Relaxed structures: Pt2AgCu3

In Pt2AgCu3, every Ag atom was replaced by Rh, Pd or Ir. Each began in the structure of Pt2AgCu3, and the atoms and the lattice relaxed within its symmetry.

Pt2AgCu3 (P4/mmm), relaxed in r2SCAN+D3(BJ):
{"group": "P4/mmm", "cell": {"a": 2.779, "c": 10.455}, "sites": [["Ag", "1b", 0, 0, 0.5], ["Cu", "1c", 0.5, 0.5, 0], ["Cu", "2h", 0.5, 0.5, 0.3271], ["Pt", "2g", 0, 0, 0.1649]]}

Pt2AgCu3 (P4/mmm), relaxed in HISS:
{"group": "P4/mmm", "cell": {"a": 2.791, "c": 10.717}, "sites": [["Ag", "1b", 0, 0, 0.5], ["Cu", "1c", 0.5, 0.5, 0], ["Cu", "2h", 0.5, 0.5, 0.3241], ["Pt", "2g", 0, 0, 0.1634]]}

Pt2RhCu3 (P4/mmm), spin-polarized, relaxed in PBEsol:
{"group": "P4/mmm", "cell": {"a": 2.716, "c": 10.619}, "sites": [["Cu", "1c", 0.5, 0.5, 0], ["Cu", "2h", 0.5, 0.5, 0.3366], ["Pt", "2g", 0, 0, 0.1689], ["Rh", "1b", 0, 0, 0.5]]}

Pt2RhCu3 (P4/mmm), spin-polarized, relaxed in r2SCAN+D3(BJ):
{"group": "P4/mmm", "cell": {"a": 2.722, "c": 10.563}, "sites": [["Cu", "1c", 0.5, 0.5, 0], ["Cu", "2h", 0.5, 0.5, 0.3365], ["Pt", "2g", 0, 0, 0.1689], ["Rh", "1b", 0, 0, 0.5]]}

Pt2RhCu3 (P4/mmm), spin-polarized, relaxed in HSE06:
{"group": "P4/mmm", "cell": {"a": 2.727, "c": 10.88}, "sites": [["Cu", "1c", 0.5, 0.5, 0], ["Cu", "2h", 0.5, 0.5, 0.3346], ["Pt", "2g", 0, 0, 0.1678], ["Rh", "1b", 0, 0, 0.5]]}

Pt2RhCu3 (P4/mmm), spin-polarized, relaxed in HISS:
{"group": "P4/mmm", "cell": {"a": 2.72, "c": 10.957}, "sites": [["Cu", "1c", 0.5, 0.5, 0], ["Cu", "2h", 0.5, 0.5, 0.3326], ["Pt", "2g", 0, 0, 0.1672], ["Rh", "1b", 0, 0, 0.5]]}

Pt2PdCu3 (P4/mmm), relaxed in PBEsol:
{"group": "P4/mmm", "cell": {"a": 2.746, "c": 10.485}, "sites": [["Cu", "1c", 0.5, 0.5, 0], ["Cu", "2h", 0.5, 0.5, 0.3346], ["Pd", "1b", 0, 0, 0.5], ["Pt", "2g", 0, 0, 0.1678]]}

Pt2PdCu3 (P4/mmm), relaxed in r2SCAN+D3(BJ):
{"group": "P4/mmm", "cell": {"a": 2.751, "c": 10.423}, "sites": [["Cu", "1c", 0.5, 0.5, 0], ["Cu", "2h", 0.5, 0.5, 0.3347], ["Pd", "1b", 0, 0, 0.5], ["Pt", "2g", 0, 0, 0.1679]]}

Pt2PdCu3 (P4/mmm), relaxed in HSE06:
{"group": "P4/mmm", "cell": {"a": 2.754, "c": 10.751}, "sites": [["Cu", "1c", 0.5, 0.5, 0], ["Cu", "2h", 0.5, 0.5, 0.3334], ["Pd", "1b", 0, 0, 0.5], ["Pt", "2g", 0, 0, 0.1674]]}

Pt2PdCu3 (P4/mmm), relaxed in HISS:
{"group": "P4/mmm", "cell": {"a": 2.748, "c": 10.754}, "sites": [["Cu", "1c", 0.5, 0.5, 0], ["Cu", "2h", 0.5, 0.5, 0.3332], ["Pd", "1b", 0, 0, 0.5], ["Pt", "2g", 0, 0, 0.1673]]}

Pt2IrCu3 (P4/mmm), relaxed in PBEsol:
{"group": "P4/mmm", "cell": {"a": 2.705, "c": 10.763}, "sites": [["Cu", "1c", 0.5, 0.5, 0], ["Cu", "2h", 0.5, 0.5, 0.3354], ["Ir", "1b", 0, 0, 0.5], ["Pt", "2g", 0, 0, 0.1676]]}

Pt2IrCu3 (P4/mmm), relaxed in r2SCAN+D3(BJ):
{"group": "P4/mmm", "cell": {"a": 2.706, "c": 10.727}, "sites": [["Cu", "1c", 0.5, 0.5, 0], ["Cu", "2h", 0.5, 0.5, 0.3355], ["Ir", "1b", 0, 0, 0.5], ["Pt", "2g", 0, 0, 0.1676]]}

Pt2IrCu3 (P4/mmm), relaxed in HSE06:
{"group": "P4/mmm", "cell": {"a": 2.706, "c": 10.995}, "sites": [["Cu", "1c", 0.5, 0.5, 0], ["Cu", "2h", 0.5, 0.5, 0.3354], ["Ir", "1b", 0, 0, 0.5], ["Pt", "2g", 0, 0, 0.1676]]}

Pt2IrCu3 (P4/mmm), relaxed in HISS:
{"group": "P4/mmm", "cell": {"a": 2.692, "c": 11.037}, "sites": [["Cu", "1c", 0.5, 0.5, 0], ["Cu", "2h", 0.5, 0.5, 0.3355], ["Ir", "1b", 0, 0, 0.5], ["Pt", "2g", 0, 0, 0.1676]]}
